Relaxed structures: Mn3Sn

In Mn3Sn, every Sn atom was replaced by Si, Pt or Pb. Each began in the structure of Mn3Sn, and the atoms and the lattice relaxed within its symmetry.

Mn3Sn (P4mm), spin-polarized, relaxed in PBEsol (our DFT code):
{"group": "P4mm", "cell": {"a": 3.822, "c": 3.782}, "sites": [["Mn", "1b", 0.5, 0.5, 0.9645], ["Mn", "2c", 0, 0.5, 0.5081], ["Sn", "1a", 0, 0, 0.0194]]}

Mn3Sn (P4mm), spin-polarized, relaxed in LDA (VASP):
{"group": "P4mm", "cell": {"a": 3.758, "c": 3.713}, "sites": [["Mn", "1b", 0.5, 0.5, 0.9281], ["Mn", "2c", 0, 0.5, 0.5201], ["Sn", "1a", 0, 0, 0.0317]]}

Mn3Sn (P4mm), spin-polarized, relaxed in r2SCAN (our DFT code):
{"group": "P4mm", "cell": {"a": 4.031, "c": 4.013}, "sites": [["Mn", "1b", 0.5, 0.5, 0.9919], ["Mn", "2c", 0, 0.5, 0.4995], ["Sn", "1a", 0, 0, 0.0091]]}

Mn3Si (P4/mmm), spin-polarized, relaxed in PBEsol (our DFT code):
{"group": "P4/mmm", "cell": {"a": 3.922, "c": 2.753}, "sites": [["Mn", "1c", 0.5, 0.5, 0], ["Mn", "2e", 0, 0.5, 0.5], ["Si", "1a", 0, 0, 0]]}

Mn3Si (started in P4/mmm), spin-polarized, relaxed in LDA (VASP):
{"group": "P4mm", "cell": {"a": 3.885, "c": 5.468}, "sites": [["Mn", "1b", 0.5, 0.5, 0.0001], ["Mn", "1b", 0.5, 0.5, 0.5], ["Mn", "2c", 0, 0.5, 0.2499], ["Mn", "2c", 0, 0.5, 0.75], ["Si", "1a", 0, 0, 0.0001], ["Si", "1a", 0, 0, 0.4999]]}

Mn3Pt (P4mm), spin-polarized, not the ground state, relaxed in PBEsol (our DFT code):
{"group": "P4mm", "cell": {"a": 3.621, "c": 3.717}, "sites": [["Mn", "1b", 0.5, 0.5, 0.9643], ["Mn", "2c", 0, 0.5, 0.5148], ["Pt", "1a", 0, 0, 0.006]]}

Mn3Pt (P4mm), spin-polarized, not the ground state, relaxed in LDA (VASP):
{"group": "P4mm", "cell": {"a": 3.565, "c": 7.184}, "sites": [["Mn", "1b", 0.5, 0.5, 0.4693], ["Mn", "1b", 0.5, 0.5, 0.9695], ["Mn", "2c", 0, 0.5, 0.2609], ["Mn", "2c", 0, 0.5, 0.7607], ["Pt", "1a", 0, 0, 0.009], ["Pt", "1a", 0, 0, 0.509]]}

Mn3Pt (P4mm), spin-polarized, not the ground state, relaxed in HSE06 (our DFT code):
{"group": "P4mm", "cell": {"a": 3.971, "c": 4.019}, "sites": [["Mn", "1b", 0.5, 0.5, 0.9882], ["Mn", "2c", 0, 0.5, 0.5048], ["Pt", "1a", 0, 0, 0.0021]]}

Mn3Pb (P4mm), spin-polarized, relaxed in PBEsol (our DFT code):
{"group": "P4mm", "cell": {"a": 3.882, "c": 3.902}, "sites": [["Mn", "1b", 0.5, 0.5, 0.9579], ["Mn", "2c", 0, 0.5, 0.5101], ["Pb", "1a", 0, 0, 0.022]]}

Mn3Pb (P4mm), spin-polarized, relaxed in LDA (VASP):
{"group": "P4mm", "cell": {"a": 3.8, "c": 3.839}, "sites": [["Mn", "1b", 0.5, 0.5, 0.9116], ["Mn", "2c", 0, 0.5, 0.5246], ["Pb", "1a", 0, 0, 0.0392]]}

Mn3Pb (P4mm), held on the lattice of Mn3Sn, spin-polarized, relaxed in PBEsol (our DFT code):
{"group": "P4mm", "cell": {"a": 3.822, "c": 3.782}, "sites": [["Mn", "1b", 0.5, 0.5, 0.9589], ["Mn", "2c", 0, 0.5, 0.5104], ["Pb", "1a", 0, 0, 0.0203]]}

Mn3Pb (P4mm), held on the lattice of Mn3Sn, spin-polarized, relaxed in LDA (VASP):
{"group": "P4mm", "cell": {"a": 3.758, "c": 3.713}, "sites": [["Mn", "1b", 0.5, 0.5, 0.9226], ["Mn", "2c", 0, 0.5, 0.5219], ["Pb", "1a", 0, 0, 0.0335]]}
